Tetragonal ErNi4As2 from first principles

The starting structure is Materials Project mp-510482.

Method
VASP relaxed the atoms and the lattice in PBE, with PBE PAW potentials (Ni_pv, As, Er_3), a 520 eV cutoff, Gaussian smearing of 0.1 eV and 4×4×7 k-points along the computed cell's own vectors. The spins are collinear and spin–orbit coupling is left out, so no moment has an orbital part. An atom's moment is the part within a sphere round it, so the atoms' moments needn't add up to the cell's.

Computing times, on virtual CPUs of a shared server
Method | k-points | Work | Runs | Total CPU time
PBE (VASP) | 4×4×7 | 1 cell of 14 atoms, relaxed | 5 | 8.2 h
A total includes any relaxation, mostly from another method's geometry, and further runs for band edges, spin states, other properties or references, whose cells and meshes can differ.

The 4f electrons of Er are frozen in the core, as in Er³⁺, so no computed moment includes theirs. By Hund's rules the free ion has 9 μB, from spin and orbit together, and a crystal's field can lower that. The PBE formation energy is against the pure elements, each relaxed by the same method, and has no fitted corrections. In a test on known compounds, such values lay typically 0.05 eV per atom from measured enthalpies, and over 0.18 in one case of ten. It doesn't show whether the crystal is stable against other compounds.

Structure
The crystal is tetragonal (P42/mnm). Its 14-atom cell in extended XYZ format, in Å:
14
Lattice="7.2007 0 0 0 7.2007 0 0 0 3.7752" pbc="T T T"
Ni 2.49 0.639 0
Ni 2.961 6.09 1.888
Ni 4.24 1.111 1.888
Ni 4.711 6.561 0
Ni 6.09 2.961 1.888
Ni 1.111 4.24 1.888
Ni 0.639 2.49 0
Ni 6.561 4.711 0
As 1.57 5.631 0
As 5.17 5.17 1.888
As 2.031 2.031 1.888
As 5.631 1.57 0
Er 0 0 1.888
Er 3.6 3.6 0

Spin moments in μB, without the 4f electrons of Er, in the same order of atoms:
PBE: 0.00 0.00 0.00 0.00 0.00 0.00 0.00 0.00 0.00 0.00 0.00 0.00 0.00 0.00

Results
Net spin moment of the 14-atom cell, without the 4f electrons of Er: PBE gives 0.00 μB
Formation energy: PBE gives −0.624 eV/atom
Volume: PBE gives 13.98 Å³ per atom

In PBE the state given has no atom with a moment of 0.1 μB or more, and no gap or one of under 0.1 eV. Its spins started with sizes of 1.5 μB on Ni. The crystal was first relaxed from a start with parallel spins, and two other patterns of signs were then tried at that geometry. Both ended with much the same moments as the first. An order that wasn't tried may lie lower. The relaxation kept the symmetry of the atoms and their starting spins. Any distortions of under 0.02 Å were then averaged out.

Experiment
The measured lattice constant a is 7.2162 Å (Crystallography Open Database entry 1529069, 2007), while PBE gives 7.201 Å. The measured lattice constant c is 3.7573 Å (Crystallography Open Database entry 1529069, 2007), while PBE gives 3.775 Å.